Relaxed structures from a DFT study of In on Mo's site in MoSe2 (P63/mmc)

They can include metastable forms and reference structures, such as a clean host or a free molecule. Learned potentials proposed many of the starting structures, and made any amorphous part.

A periodic cell (InMo17Se36, charge -1), relaxed in r2SCAN+rVV10:
54
Lattice="9.916 0 0 4.958 8.5875 0 0 0 13.0926" pbc="T T T"
Se 1.773 0.849 1.567
Se 8.137 0.87 1.573
Se 4.945 0.955 1.6
Se 3.315 3.83 1.625
Se 6.624 3.82 1.622
Se 9.896 3.962 1.576
Se 4.964 6.716 1.63
Se 8.301 6.69 1.552
Se 11.548 6.672 1.571
Mo 3.366 1.919 3.269
Mo 6.525 1.906 3.27
In 9.945 1.923 3.269
Mo 4.975 4.795 3.27
Mo 11.597 4.85 3.271
Mo 8.241 4.894 3.27
Mo 6.728 7.546 3.269
Mo 9.913 7.617 3.269
Mo 13.134 7.55 3.27
Se 4.945 0.954 4.939
Se 3.314 3.829 4.915
Se 6.625 3.819 4.917
Se 4.964 6.715 4.91
Se 1.774 0.848 4.97
Se 8.139 0.873 4.965
Se 9.895 3.959 4.966
Se 8.301 6.689 4.987
Se 11.549 6.672 4.968
Se 3.305 1.91 8.158
Se 6.61 1.908 8.157
Se 9.915 1.907 8.155
Se 4.957 4.771 8.155
Se 8.261 4.77 8.158
Se 11.568 4.769 8.156
Se 6.609 7.632 8.16
Se 9.916 7.637 8.16
Se 13.22 7.633 8.157
Mo 1.656 0.957 9.816
Mo 4.96 0.961 9.817
Mo 8.265 0.957 9.816
Mo 3.308 3.82 9.816
Mo 6.612 3.819 9.816
Mo 9.918 3.82 9.815
Mo 4.96 6.681 9.816
Mo 8.265 6.681 9.816
Mo 11.573 6.68 9.816
Se 3.304 1.909 11.476
Se 6.61 1.907 11.476
Se 9.915 1.908 11.476
Se 4.958 4.77 11.477
Se 8.261 4.769 11.473
Se 11.569 4.769 11.473
Se 6.609 7.632 11.473
Se 9.918 7.633 11.473
Se 13.221 7.633 11.475

A periodic cell (InMo17Se36, charge -1, atomic moments summing to 1.7 μB), relaxed in r2SCAN+rVV10:
54
Lattice="9.916 0 0 4.958 8.5875 0 0 0 13.0926" pbc="T T T"
Se 1.778 0.863 1.564
Se 4.97 0.939 1.562
Se 8.168 0.897 1.584
Se 3.276 3.8 1.645
Se 6.619 3.814 1.63
Se 9.901 3.984 1.56
Se 4.959 6.682 1.627
Se 8.285 6.699 1.561
Se 11.561 6.706 1.565
Mo 3.411 1.847 3.271
Mo 6.513 1.882 3.269
In 9.963 1.948 3.27
Mo 4.956 4.769 3.27
Mo 8.229 4.89 3.27
Mo 11.568 4.898 3.269
Mo 6.685 7.543 3.27
Mo 9.923 7.642 3.27
Mo 13.159 7.558 3.271
Se 3.275 3.801 4.895
Se 6.619 3.814 4.909
Se 4.959 6.681 4.915
Se 1.779 0.862 4.975
Se 4.972 0.938 4.978
Se 8.168 0.896 4.956
Se 9.901 3.983 4.98
Se 8.286 6.697 4.978
Se 11.56 6.704 4.975
Se 3.305 1.908 8.158
Se 6.611 1.908 8.158
Se 9.916 1.908 8.155
Se 4.955 4.769 8.154
Se 8.26 4.769 8.158
Se 11.568 4.77 8.156
Se 6.607 7.631 8.159
Se 9.915 7.635 8.161
Se 13.222 7.634 8.156
Mo 1.656 0.956 9.816
Mo 4.961 0.959 9.817
Mo 8.267 0.957 9.816
Mo 3.308 3.819 9.816
Mo 6.61 3.819 9.816
Mo 9.918 3.821 9.816
Mo 4.959 6.679 9.816
Mo 8.264 6.681 9.816
Mo 11.574 6.681 9.815
Se 3.304 1.907 11.476
Se 6.612 1.907 11.476
Se 9.916 1.908 11.476
Se 4.955 4.768 11.477
Se 8.259 4.769 11.472
Se 11.569 4.77 11.473
Se 6.607 7.631 11.473
Se 9.917 7.631 11.471
Se 13.221 7.633 11.474

A periodic cell (InMo17Se36, charge +1), relaxed in r2SCAN+rVV10:
54
Lattice="9.916 0 0 4.958 8.5875 0 0 0 13.0926" pbc="T T T"
Se 8.299 6.704 1.52
Se 1.815 0.82 1.562
Se 4.985 0.946 1.583
Se 8.204 0.913 1.588
Se 3.267 3.795 1.646
Se 6.621 3.82 1.62
Se 9.886 4.032 1.562
Se 4.965 6.679 1.618
Se 11.576 6.715 1.58
Mo 3.4 1.835 3.277
Mo 6.545 1.902 3.27
In 10.019 1.975 3.27
Mo 4.963 4.771 3.274
Mo 8.191 4.936 3.275
Mo 11.555 4.896 3.273
Mo 6.711 7.487 3.272
Mo 9.926 7.642 3.274
Mo 13.189 7.571 3.276
Se 3.267 3.797 4.904
Se 6.622 3.818 4.926
Se 4.966 6.679 4.929
Se 1.813 0.821 4.985
Se 4.992 0.946 4.965
Se 8.207 0.914 4.956
Se 9.885 4.033 4.985
Se 8.299 6.703 5.027
Se 11.574 6.714 4.967
Se 3.317 1.913 8.162
Se 6.621 1.915 8.162
Se 9.929 1.915 8.159
Se 4.965 4.775 8.16
Se 8.27 4.776 8.164
Se 11.581 4.778 8.16
Se 6.619 7.638 8.168
Se 9.929 7.644 8.165
Se 13.233 7.64 8.162
Mo 1.668 0.964 9.82
Mo 4.973 0.967 9.818
Mo 8.28 0.966 9.818
Mo 3.319 3.826 9.818
Mo 6.621 3.825 9.818
Mo 9.931 3.828 9.816
Mo 4.97 6.685 9.818
Mo 8.278 6.689 9.818
Mo 11.586 6.688 9.817
Se 3.317 1.915 11.476
Se 6.623 1.915 11.475
Se 9.928 1.917 11.477
Se 4.965 4.774 11.476
Se 8.272 4.776 11.469
Se 11.58 4.778 11.473
Se 6.619 7.636 11.472
Se 9.932 7.64 11.471
Se 13.232 7.639 11.474

A periodic cell (InMo17Se36, atomic moments summing to 0.9 μB), relaxed in r2SCAN+rVV10:
54
Lattice="9.916 0 0 4.958 8.5875 0 0 0 13.0926" pbc="T T T"
Se 8.288 6.698 1.529
Se 1.777 0.837 1.568
Se 4.953 0.943 1.583
Se 8.16 0.892 1.59
Se 3.284 3.81 1.638
Se 6.619 3.809 1.624
Se 9.876 3.992 1.571
Se 4.952 6.692 1.623
Se 11.55 6.69 1.58
Mo 3.38 1.866 3.27
Mo 6.518 1.887 3.271
In 9.97 1.947 3.286
Mo 4.965 4.779 3.271
Mo 8.203 4.925 3.272
Mo 11.565 4.869 3.272
Mo 6.708 7.506 3.27
Mo 9.9 7.629 3.271
Mo 13.154 7.563 3.273
Se 3.284 3.809 4.904
Se 6.619 3.809 4.918
Se 4.953 6.692 4.92
Se 1.783 0.832 4.979
Se 4.953 0.942 4.959
Se 8.154 0.891 4.962
Se 9.874 3.995 4.98
Se 8.288 6.698 5.012
Se 11.549 6.689 4.962
Se 3.305 1.909 8.158
Se 6.609 1.909 8.157
Se 9.916 1.908 8.154
Se 4.955 4.77 8.155
Se 8.259 4.77 8.159
Se 11.57 4.771 8.156
Se 6.607 7.631 8.162
Se 9.916 7.636 8.161
Se 13.221 7.633 8.157
Mo 1.655 0.957 9.815
Mo 4.961 0.96 9.815
Mo 8.267 0.958 9.814
Mo 3.308 3.819 9.815
Mo 6.61 3.819 9.815
Mo 9.919 3.82 9.813
Mo 4.959 6.679 9.815
Mo 8.265 6.682 9.815
Mo 11.574 6.681 9.814
Se 3.304 1.909 11.473
Se 6.611 1.907 11.473
Se 9.915 1.909 11.474
Se 4.956 4.769 11.474
Se 8.26 4.769 11.468
Se 11.569 4.77 11.471
Se 6.608 7.631 11.47
Se 9.918 7.633 11.469
Se 13.221 7.633 11.472

A periodic cell (InMo17Se36, atomic moments summing to 2.6 μB), relaxed in r2SCAN+rVV10:
54
Lattice="9.916 0 0 4.958 8.5875 0 0 0 13.0926" pbc="T T T"
Se 1.769 0.861 1.549
Se 9.895 3.975 1.548
Se 4.969 0.949 1.586
Se 8.172 0.896 1.562
Se 3.288 3.809 1.63
Se 6.618 3.816 1.625
Se 4.961 6.683 1.623
Se 8.281 6.694 1.572
Se 11.564 6.694 1.583
Mo 3.373 1.868 3.269
Mo 6.539 1.884 3.272
In 9.955 1.941 3.271
Mo 4.954 4.767 3.27
Mo 8.248 4.867 3.271
Mo 11.567 4.855 3.271
Mo 6.682 7.572 3.269
Mo 9.922 7.639 3.27
Mo 13.163 7.581 3.267
Se 3.288 3.808 4.91
Se 6.618 3.817 4.916
Se 4.959 6.684 4.914
Se 1.767 0.859 4.99
Se 4.965 0.948 4.953
Se 8.17 0.898 4.978
Se 9.897 3.977 4.994
Se 8.282 6.694 4.967
Se 11.567 6.697 4.956
Se 3.305 1.908 8.16
Se 6.61 1.907 8.159
Se 9.916 1.908 8.157
Se 4.956 4.77 8.157
Se 8.261 4.77 8.16
Se 11.568 4.77 8.158
Se 6.608 7.631 8.161
Se 9.915 7.634 8.161
Se 13.222 7.633 8.159
Mo 1.656 0.956 9.816
Mo 4.961 0.958 9.817
Mo 8.267 0.957 9.816
Mo 3.308 3.819 9.816
Mo 6.611 3.819 9.815
Mo 9.919 3.821 9.815
Mo 4.959 6.68 9.817
Mo 8.264 6.681 9.816
Mo 11.573 6.682 9.815
Se 3.304 1.908 11.474
Se 6.611 1.908 11.473
Se 9.916 1.909 11.474
Se 4.956 4.769 11.475
Se 8.26 4.769 11.47
Se 11.569 4.771 11.472
Se 6.609 7.631 11.472
Se 9.916 7.632 11.471
Se 13.22 7.633 11.473

A periodic cell (InMo17Se36, charge -3), relaxed in r2SCAN+rVV10:
54
Lattice="9.916 0 0 4.958 8.5875 0 0 0 13.0926" pbc="T T T"
Se 9.902 3.963 1.549
Se 1.758 0.873 1.557
Se 4.968 0.94 1.55
Se 8.168 0.897 1.567
Se 3.283 3.801 1.628
Se 6.612 3.817 1.615
Se 4.961 6.674 1.621
Se 8.277 6.693 1.575
Se 11.565 6.701 1.556
Mo 3.405 1.858 3.262
Mo 6.504 1.889 3.259
In 9.946 1.935 3.263
Mo 4.952 4.763 3.261
Mo 8.239 4.863 3.258
Mo 11.574 4.88 3.259
Mo 13.16 7.546 3.265
Mo 6.672 7.56 3.264
Mo 9.923 7.639 3.261
Se 3.28 3.804 4.894
Se 6.615 3.817 4.9
Se 4.96 6.67 4.91
Se 8.28 6.69 4.947
Se 1.765 0.869 4.971
Se 4.971 0.939 4.971
Se 8.168 0.892 4.959
Se 9.902 3.957 4.969
Se 11.562 6.696 4.967
Se 3.306 1.907 8.139
Se 6.613 1.905 8.139
Se 9.917 1.91 8.139
Se 4.958 4.77 8.133
Se 8.26 4.769 8.14
Se 11.569 4.769 8.139
Se 6.606 7.628 8.139
Se 9.916 7.634 8.141
Se 13.222 7.635 8.135
Mo 1.658 0.952 9.8
Mo 4.961 0.959 9.803
Mo 8.267 0.956 9.802
Mo 3.31 3.818 9.802
Mo 6.609 3.816 9.802
Mo 9.917 3.824 9.804
Mo 4.957 6.678 9.803
Mo 8.262 6.68 9.802
Mo 11.574 6.68 9.801
Se 3.304 1.907 11.466
Se 6.614 1.905 11.47
Se 9.918 1.908 11.465
Se 4.958 4.769 11.472
Se 8.257 4.769 11.464
Se 11.57 4.77 11.465
Se 6.608 7.632 11.465
Se 9.918 7.632 11.463
Se 13.221 7.636 11.465

A periodic cell (InMo17Se36, charge -2, atomic moments summing to 0.9 μB), relaxed in r2SCAN+rVV10:
54
Lattice="9.916 0 0 4.958 8.5875 0 0 0 13.0926" pbc="T T T"
Se 1.766 0.858 1.561
Se 4.951 0.946 1.583
Se 8.161 0.893 1.596
Se 3.292 3.816 1.634
Se 6.608 3.818 1.625
Se 9.888 3.96 1.558
Se 4.954 6.701 1.638
Se 8.286 6.686 1.564
Se 11.547 6.68 1.573
Mo 3.381 1.89 3.273
Mo 6.509 1.898 3.271
In 9.976 1.952 3.277
Mo 4.956 4.779 3.272
Mo 8.221 4.878 3.271
Mo 11.579 4.857 3.272
Mo 6.708 7.551 3.273
Mo 9.907 7.622 3.272
Mo 13.13 7.557 3.274
Se 3.291 3.817 4.911
Se 6.61 3.818 4.916
Se 4.955 6.699 4.911
Se 1.771 0.855 4.988
Se 4.953 0.945 4.962
Se 8.16 0.891 4.951
Se 9.888 3.96 4.987
Se 8.287 6.684 4.98
Se 11.546 6.678 4.971
Se 4.956 4.771 8.15
Se 3.305 1.909 8.154
Se 6.611 1.907 8.153
Se 9.916 1.909 8.152
Se 8.261 4.77 8.155
Se 11.568 4.77 8.153
Se 6.608 7.631 8.155
Se 9.915 7.636 8.156
Se 13.221 7.635 8.152
Mo 1.656 0.955 9.813
Mo 4.96 0.96 9.816
Mo 8.266 0.957 9.814
Mo 3.307 3.819 9.814
Mo 6.61 3.819 9.814
Mo 9.918 3.822 9.815
Mo 4.959 6.68 9.814
Mo 8.263 6.681 9.814
Mo 11.573 6.68 9.813
Se 3.303 1.908 11.477
Se 6.612 1.907 11.477
Se 9.916 1.908 11.476
Se 4.957 4.77 11.478
Se 8.259 4.769 11.474
Se 11.569 4.77 11.475
Se 6.608 7.632 11.474
Se 9.917 7.632 11.473
Se 13.22 7.635 11.475

A periodic cell (InMo37Se76, charge -1, atomic moments summing to 1.8 μB), relaxed in r2SCAN+rVV10:
114
Lattice="-11.5687 -8.5875 0 -13.2214 5.725 0 -6.6107 0 -13.0926" pbc="T T T"
Se -16.386 -7.729 -11.518
Se -24.774 -4.785 -11.481
Se -21.476 -4.787 -11.463
Se -18.182 -4.58 -11.516
Se -9.976 -1.958 -11.494
Se -26.38 -1.946 -11.505
Se -23.125 -1.916 -11.482
Se -13.249 -1.932 -11.481
Se -19.85 -1.839 -11.495
Se -16.524 -1.828 -11.508
Se -24.82 0.931 -11.483
Se -11.632 0.924 -11.493
Se -8.406 0.861 -11.505
Se -21.51 0.966 -11.482
Se -18.192 0.98 -11.478
Se -14.879 0.955 -11.489
Se -19.847 3.816 -11.469
Se -16.492 3.777 -11.499
Se -14.92 -4.797 -11.445
Mo -14.754 -6.757 -9.819
In -18.168 -6.67 -9.82
Mo -26.423 -3.839 -9.819
Mo -23.134 -3.823 -9.82
Mo -13.242 -3.836 -9.819
Mo -19.88 -3.697 -9.82
Mo -16.528 -3.661 -9.819
Mo -8.346 -1.052 -9.819
Mo -24.777 -0.975 -9.819
Mo -11.609 -0.979 -9.819
Mo -21.495 -0.928 -9.819
Mo -18.182 -0.919 -9.82
Mo -14.881 -0.938 -9.819
Mo -23.184 1.886 -9.819
Mo -19.854 1.914 -9.819
Mo -16.511 1.903 -9.819
Mo -13.243 1.895 -9.819
Mo -10.026 1.866 -9.82
Mo -18.123 4.659 -9.82
Se -21.475 -4.786 -8.177
Se -14.92 -4.798 -8.193
Se -11.598 -4.794 -8.155
Se -23.125 -1.916 -8.157
Se -13.249 -1.932 -8.158
Se -21.509 0.966 -8.157
Se -18.192 0.98 -8.161
Se -14.878 0.955 -8.15
Se -19.846 3.817 -8.17
Se -13.206 3.803 -8.158
Se -16.386 -7.729 -8.12
Se -18.182 -4.58 -8.123
Se -9.976 -1.958 -8.145
Se -26.38 -1.946 -8.134
Se -19.85 -1.839 -8.145
Se -16.524 -1.828 -8.131
Se -11.632 0.925 -8.146
Se -8.405 0.862 -8.134
Se -16.492 3.777 -8.139
Se -18.177 -6.678 -4.941
Se -14.87 -6.679 -4.933
Se -11.567 -6.678 -4.925
Se -23.137 -3.814 -4.931
Se -19.834 -3.815 -4.935
Se -16.523 -3.815 -4.935
Se -13.22 -3.818 -4.931
Se -9.917 -3.817 -4.93
Se -21.486 -0.954 -4.93
Se -18.179 -0.953 -4.933
Se -14.872 -0.953 -4.931
Se -11.568 -0.954 -4.934
Se -8.262 -0.955 -4.937
Se -4.958 -0.956 -4.935
Se -19.831 1.909 -4.934
Se -16.526 1.909 -4.932
Se -13.222 1.911 -4.932
Se -9.917 1.911 -4.937
Se -14.874 4.773 -4.93
Mo -13.221 -7.633 -3.267
Mo -21.485 -4.769 -3.273
Mo -18.178 -4.769 -3.279
Mo -14.873 -4.77 -3.272
Mo -11.567 -4.769 -3.267
Mo -8.262 -4.771 -3.273
Mo -23.135 -1.908 -3.267
Mo -19.831 -1.907 -3.273
Mo -16.525 -1.908 -3.274
Mo -13.22 -1.908 -3.272
Mo -9.914 -1.907 -3.274
Mo -6.609 -1.908 -3.274
Mo -18.179 0.955 -3.273
Mo -14.873 0.956 -3.272
Mo -11.568 0.956 -3.274
Mo -8.262 0.955 -3.28
Mo -4.956 0.955 -3.278
Mo -16.526 3.818 -3.272
Mo -13.22 3.818 -3.272
Se -14.876 -6.678 -1.611
Se -11.567 -6.678 -1.604
Se -23.137 -3.818 -1.61
Se -19.83 -3.817 -1.616
Se -16.527 -3.817 -1.614
Se -13.222 -3.815 -1.61
Se -9.912 -3.814 -1.611
Se -6.611 -3.816 -1.613
Se -21.481 -0.953 -1.61
Se -18.178 -0.954 -1.614
Se -14.873 -0.953 -1.613
Se -11.567 -0.952 -1.614
Se -8.261 -0.951 -1.617
Se -4.958 -0.952 -1.614
Se -16.526 1.909 -1.613
Se -13.22 1.909 -1.612
Se -9.914 1.908 -1.617
Se -6.611 1.91 -1.62
Se -14.873 4.77 -1.609

A periodic cell (InMo37Se76, charge +1), relaxed in r2SCAN+rVV10:
114
Lattice="-11.5687 -8.5875 0 -13.2214 5.725 0 -6.6107 0 -13.0926" pbc="T T T"
Se -16.342 -7.743 -11.53
Se -24.773 -4.782 -11.487
Se -21.479 -4.77 -11.477
Se -18.175 -4.549 -11.528
Se -9.958 -1.951 -11.493
Se -26.362 -1.943 -11.503
Se -23.129 -1.912 -11.483
Se -13.236 -1.931 -11.485
Se -19.847 -1.841 -11.487
Se -16.511 -1.817 -11.507
Se -24.816 0.945 -11.487
Se -11.613 0.937 -11.488
Se -8.375 0.878 -11.5
Se -21.507 0.963 -11.487
Se -18.195 0.979 -11.481
Se -14.869 0.955 -11.485
Se -19.835 3.816 -11.479
Se -16.487 3.774 -11.498
Se -14.932 -4.803 -11.439
Mo -14.747 -6.779 -9.816
In -18.117 -6.641 -9.821
Mo -26.417 -3.837 -9.818
Mo -23.134 -3.822 -9.818
Mo -13.24 -3.83 -9.819
Mo -19.895 -3.715 -9.819
Mo -16.549 -3.649 -9.815
Mo -24.776 -0.956 -9.818
Mo -11.593 -0.973 -9.819
Mo -8.325 -1.029 -9.821
Mo -21.498 -0.929 -9.819
Mo -18.173 -0.918 -9.818
Mo -14.865 -0.945 -9.818
Mo -23.168 1.89 -9.819
Mo -19.858 1.916 -9.818
Mo -16.517 1.901 -9.818
Mo -13.23 1.905 -9.819
Mo -9.991 1.89 -9.82
Mo -18.13 4.65 -9.819
Se -21.479 -4.77 -8.161
Se -14.93 -4.803 -8.194
Se -23.128 -1.912 -8.154
Se -13.234 -1.931 -8.152
Se -19.849 -1.842 -8.151
Se -11.613 0.937 -8.151
Se -21.507 0.963 -8.151
Se -18.196 0.98 -8.156
Se -14.868 0.956 -8.152
Se -19.836 3.817 -8.159
Se -13.204 3.804 -8.15
Se -16.344 -7.743 -8.107
Se -11.593 -4.779 -8.15
Se -18.176 -4.553 -8.109
Se -9.958 -1.95 -8.146
Se -26.362 -1.943 -8.132
Se -16.511 -1.817 -8.127
Se -8.374 0.878 -8.142
Se -16.488 3.774 -8.138
Se -18.177 -6.678 -4.94
Se -14.868 -6.68 -4.931
Se -11.567 -6.678 -4.924
Se -23.137 -3.814 -4.93
Se -19.835 -3.814 -4.933
Se -16.523 -3.814 -4.934
Se -13.22 -3.819 -4.93
Se -9.916 -3.817 -4.929
Se -21.486 -0.954 -4.929
Se -18.178 -0.953 -4.931
Se -14.872 -0.953 -4.932
Se -11.567 -0.953 -4.932
Se -8.262 -0.955 -4.934
Se -4.957 -0.958 -4.931
Se -19.832 1.91 -4.931
Se -16.526 1.909 -4.93
Se -13.222 1.91 -4.931
Se -9.917 1.91 -4.935
Se -14.874 4.773 -4.928
Mo -13.22 -7.633 -3.267
Mo -21.485 -4.77 -3.273
Mo -18.178 -4.769 -3.278
Mo -14.873 -4.771 -3.274
Mo -11.568 -4.77 -3.267
Mo -8.262 -4.77 -3.272
Mo -23.135 -1.907 -3.267
Mo -19.83 -1.907 -3.273
Mo -16.524 -1.908 -3.273
Mo -13.221 -1.908 -3.274
Mo -9.914 -1.907 -3.274
Mo -6.61 -1.909 -3.271
Mo -18.179 0.955 -3.273
Mo -14.874 0.954 -3.272
Mo -11.568 0.956 -3.273
Mo -8.262 0.956 -3.278
Mo -4.956 0.954 -3.277
Mo -16.526 3.817 -3.27
Mo -13.221 3.818 -3.273
Se -14.877 -6.678 -1.613
Se -11.567 -6.678 -1.605
Se -23.137 -3.82 -1.613
Se -19.831 -3.817 -1.617
Se -16.527 -3.817 -1.616
Se -13.224 -3.814 -1.614
Se -9.913 -3.813 -1.613
Se -6.611 -3.817 -1.612
Se -21.48 -0.953 -1.611
Se -18.177 -0.954 -1.615
Se -14.874 -0.954 -1.614
Se -11.568 -0.953 -1.616
Se -8.262 -0.951 -1.617
Se -4.958 -0.951 -1.614
Se -16.527 1.908 -1.613
Se -13.221 1.91 -1.614
Se -9.914 1.908 -1.617
Se -6.61 1.91 -1.62
Se -14.874 4.77 -1.61

A periodic cell (InMo37Se76, atomic moments summing to 0.9 μB), relaxed in r2SCAN+rVV10:
114
Lattice="-11.5687 -8.5875 0 -13.2214 5.725 0 -6.6107 0 -13.0926" pbc="T T T"
Se -16.388 -7.741 -11.518
Se -24.785 -4.785 -11.482
Se -21.489 -4.785 -11.462
Se -14.914 -4.793 -11.455
Se -18.204 -4.593 -11.515
Se -9.993 -1.961 -11.499
Se -26.393 -1.944 -11.498
Se -23.137 -1.916 -11.484
Se -13.257 -1.932 -11.482
Se -19.863 -1.841 -11.496
Se -16.536 -1.846 -11.501
Se -24.823 0.931 -11.483
Se -14.89 0.947 -11.487
Se -11.648 0.924 -11.498
Se -8.427 0.86 -11.506
Se -21.515 0.966 -11.484
Se -18.205 0.972 -11.48
Se -19.855 3.83 -11.458
Se -16.492 3.765 -11.5
In -18.171 -6.673 -9.811
Mo -14.77 -6.736 -9.818
Mo -26.434 -3.844 -9.818
Mo -23.147 -3.82 -9.818
Mo -13.247 -3.834 -9.818
Mo -19.888 -3.698 -9.818
Mo -16.527 -3.692 -9.817
Mo -24.784 -0.972 -9.818
Mo -11.617 -0.978 -9.818
Mo -8.385 -1.047 -9.818
Mo -21.507 -0.928 -9.818
Mo -18.197 -0.928 -9.818
Mo -14.889 -0.945 -9.818
Mo -23.184 1.885 -9.818
Mo -19.863 1.909 -9.818
Mo -16.53 1.889 -9.818
Mo -13.253 1.895 -9.818
Mo -10.052 1.87 -9.818
Mo -18.103 4.669 -9.817
Se -21.489 -4.784 -8.175
Se -14.914 -4.793 -8.18
Se -11.601 -4.794 -8.153
Se -23.137 -1.916 -8.153
Se -13.257 -1.932 -8.154
Se -21.515 0.966 -8.152
Se -18.205 0.972 -8.156
Se -19.855 3.83 -8.177
Se -13.216 3.802 -8.154
Se -16.384 -7.743 -8.114
Se -18.204 -4.59 -8.117
Se -9.994 -1.961 -8.137
Se -26.392 -1.944 -8.138
Se -19.863 -1.84 -8.14
Se -16.535 -1.845 -8.135
Se -14.89 0.947 -8.149
Se -11.648 0.924 -8.139
Se -8.43 0.859 -8.126
Se -16.491 3.764 -8.135
Se -18.177 -6.678 -4.94
Se -14.869 -6.678 -4.931
Se -11.567 -6.678 -4.924
Se -23.137 -3.814 -4.93
Se -19.834 -3.814 -4.933
Se -16.523 -3.815 -4.933
Se -13.219 -3.818 -4.929
Se -9.917 -3.817 -4.929
Se -21.486 -0.954 -4.929
Se -18.178 -0.953 -4.931
Se -14.872 -0.954 -4.93
Se -11.568 -0.954 -4.931
Se -8.262 -0.956 -4.935
Se -4.957 -0.956 -4.932
Se -19.831 1.909 -4.932
Se -16.526 1.909 -4.93
Se -13.222 1.91 -4.931
Se -9.917 1.911 -4.934
Se -14.873 4.773 -4.928
Mo -13.22 -7.632 -3.266
Mo -21.484 -4.769 -3.272
Mo -18.177 -4.769 -3.278
Mo -14.873 -4.77 -3.271
Mo -11.567 -4.77 -3.266
Mo -8.262 -4.77 -3.273
Mo -23.135 -1.908 -3.266
Mo -19.831 -1.907 -3.272
Mo -16.525 -1.908 -3.272
Mo -13.22 -1.908 -3.271
Mo -9.914 -1.907 -3.273
Mo -6.61 -1.908 -3.272
Mo -18.178 0.955 -3.272
Mo -14.873 0.955 -3.271
Mo -11.568 0.956 -3.273
Mo -8.262 0.955 -3.279
Mo -4.956 0.955 -3.277
Mo -16.526 3.817 -3.271
Mo -13.22 3.818 -3.272
Se -14.877 -6.678 -1.612
Se -11.567 -6.678 -1.604
Se -23.137 -3.819 -1.61
Se -19.83 -3.817 -1.615
Se -16.527 -3.817 -1.614
Se -13.223 -3.815 -1.61
Se -9.912 -3.814 -1.611
Se -6.61 -3.816 -1.613
Se -21.481 -0.952 -1.61
Se -18.178 -0.954 -1.614
Se -14.874 -0.953 -1.613
Se -11.567 -0.952 -1.614
Se -8.262 -0.951 -1.616
Se -4.958 -0.952 -1.615
Se -16.526 1.909 -1.613
Se -13.22 1.91 -1.612
Se -9.914 1.908 -1.617
Se -6.611 1.909 -1.62
Se -14.873 4.769 -1.61

A periodic cell (InMo37Se76, charge -3), relaxed in r2SCAN+rVV10:
114
Lattice="-11.5687 -8.5875 0 -13.2214 5.725 0 -6.6107 0 -13.0926" pbc="T T T"
Se -16.388 -7.72 -11.503
Se -24.765 -4.784 -11.475
Se -21.468 -4.779 -11.455
Se -14.895 -4.787 -11.453
Se -18.185 -4.599 -11.509
Se -26.381 -1.938 -11.497
Se -23.112 -1.91 -11.477
Se -13.246 -1.926 -11.476
Se -9.975 -1.949 -11.496
Se -19.843 -1.836 -11.499
Se -16.524 -1.848 -11.501
Se -24.81 0.932 -11.478
Se -11.626 0.927 -11.498
Se -8.399 0.873 -11.499
Se -21.501 0.98 -11.478
Se -18.183 0.981 -11.473
Se -14.873 0.952 -11.488
Se -19.835 3.835 -11.454
Se -16.475 3.778 -11.5
In -18.169 -6.663 -9.816
Mo -14.745 -6.712 -9.816
Mo -26.415 -3.836 -9.817
Mo -23.122 -3.82 -9.818
Mo -13.234 -3.831 -9.817
Mo -19.879 -3.686 -9.819
Mo -16.487 -3.688 -9.817
Mo -8.355 -1.058 -9.817
Mo -24.766 -0.98 -9.817
Mo -11.602 -0.972 -9.817
Mo -21.478 -0.914 -9.818
Mo -18.179 -0.922 -9.818
Mo -14.888 -0.934 -9.818
Mo -23.18 1.898 -9.817
Mo -19.842 1.924 -9.818
Mo -16.499 1.904 -9.818
Mo -13.238 1.886 -9.818
Mo -10.045 1.884 -9.818
Mo -18.091 4.667 -9.818
Se -21.468 -4.778 -8.181
Se -14.895 -4.787 -8.181
Se -11.588 -4.794 -8.156
Se -23.112 -1.91 -8.158
Se -13.247 -1.925 -8.159
Se -21.5 0.98 -8.156
Se -18.183 0.981 -8.162
Se -19.835 3.835 -8.181
Se -13.196 3.804 -8.16
Se -16.387 -7.721 -8.131
Se -18.185 -4.599 -8.127
Se -26.38 -1.938 -8.137
Se -9.975 -1.949 -8.138
Se -19.842 -1.837 -8.138
Se -16.524 -1.847 -8.134
Se -11.625 0.928 -8.137
Se -8.399 0.874 -8.133
Se -14.874 0.951 -8.148
Se -16.475 3.778 -8.135
Se -18.177 -6.679 -4.943
Se -14.871 -6.679 -4.936
Se -11.567 -6.678 -4.925
Se -23.137 -3.814 -4.932
Se -19.835 -3.815 -4.937
Se -16.524 -3.816 -4.938
Se -13.219 -3.818 -4.932
Se -9.917 -3.818 -4.929
Se -21.487 -0.954 -4.93
Se -18.18 -0.954 -4.933
Se -14.871 -0.954 -4.932
Se -11.569 -0.956 -4.934
Se -8.263 -0.955 -4.939
Se -4.957 -0.955 -4.938
Se -19.832 1.908 -4.934
Se -16.526 1.909 -4.932
Se -13.221 1.911 -4.932
Se -9.916 1.911 -4.939
Se -14.873 4.773 -4.931
Mo -13.222 -7.633 -3.266
Mo -21.485 -4.769 -3.271
Mo -18.178 -4.768 -3.28
Mo -14.873 -4.77 -3.272
Mo -11.568 -4.769 -3.265
Mo -8.262 -4.771 -3.271
Mo -23.135 -1.908 -3.265
Mo -19.832 -1.908 -3.271
Mo -16.526 -1.909 -3.274
Mo -13.22 -1.909 -3.269
Mo -9.914 -1.907 -3.272
Mo -6.609 -1.907 -3.273
Mo -18.179 0.955 -3.272
Mo -14.872 0.956 -3.271
Mo -11.568 0.955 -3.275
Mo -8.262 0.954 -3.28
Mo -4.956 0.955 -3.278
Mo -16.526 3.818 -3.272
Mo -13.22 3.818 -3.271
Se -14.876 -6.678 -1.609
Se -11.569 -6.679 -1.601
Se -23.137 -3.817 -1.605
Se -19.83 -3.818 -1.613
Se -16.528 -3.817 -1.612
Se -13.223 -3.816 -1.605
Se -9.914 -3.815 -1.606
Se -6.61 -3.815 -1.61
Se -21.482 -0.954 -1.604
Se -18.178 -0.954 -1.612
Se -14.874 -0.954 -1.612
Se -11.567 -0.952 -1.611
Se -8.261 -0.952 -1.615
Se -4.958 -0.952 -1.612
Se -16.526 1.909 -1.611
Se -13.219 1.909 -1.609
Se -9.913 1.907 -1.616
Se -6.61 1.91 -1.619
Se -14.874 4.771 -1.606
